Relaxed structures: EuO

The outermost plane of Eu on both faces of a (110) film of EuO was replaced by Y, Ce or Gd. The film has 10 atoms in its cell. They relaxed, at the in-plane lattice that an earlier step gave it.

A (110) film of EuO, about 9 Å thick, spin-polarized, relaxed in PBEsol:
10
Lattice="3.5124 0 0 0 4.9673 0 0 0 20.0204" pbc="T T F"
Eu 1.756 2.484 6.477
O 1.756 0 6.751
O 0 2.484 8.141
Eu 0 0 8.216
O 1.756 0 10.01
Eu 1.756 2.484 10.01
Eu 0 0 11.804
O 0 2.484 11.879
O 1.756 0 13.27
Eu 1.756 2.484 13.543

A (110) film of EuO, about 9 Å thick, with Y for the outermost Eu, spin-polarized, relaxed in PBEsol:
10
Lattice="3.5124 0 0 0 4.9673 0 0 0 20.0657" pbc="T T F"
Y 1.756 2.484 6.602
O 1.756 0 6.76
O 0 2.484 8.113
Eu 0 0 8.258
O 1.756 0 10.033
Eu 1.756 2.484 10.033
Eu 0 0 11.807
O 0 2.484 11.953
O 1.756 0 13.306
Y 1.756 2.484 13.464

A (110) film of EuO, about 9 Å thick, with Ce for the outermost Eu, spin-polarized, relaxed in PBEsol:
10
Lattice="3.5124 0 0 0 4.9673 0 0 0 20.0657" pbc="T T F"
Ce 1.756 2.484 6.544
O 1.756 0 6.725
O 0 2.484 8.186
Eu 0 0 8.278
O 1.756 0 10.033
Eu 1.756 2.484 10.033
Eu 0 0 11.787
O 0 2.484 11.88
O 1.756 0 13.34
Ce 1.756 2.484 13.521

A (110) film of EuO, about 9 Å thick, with Gd for the outermost Eu, spin-polarized, relaxed in PBEsol:
10
Lattice="3.5124 0 0 0 4.9673 0 0 0 20.0657" pbc="T T F"
Gd 1.756 2.484 6.554
O 1.756 0 6.755
O 0 2.484 8.142
Eu 0 0 8.255
O 1.756 0 10.033
Eu 1.756 2.484 10.033
Eu 0 0 11.81
O 0 2.484 11.923
O 1.756 0 13.311
Gd 1.756 2.484 13.512
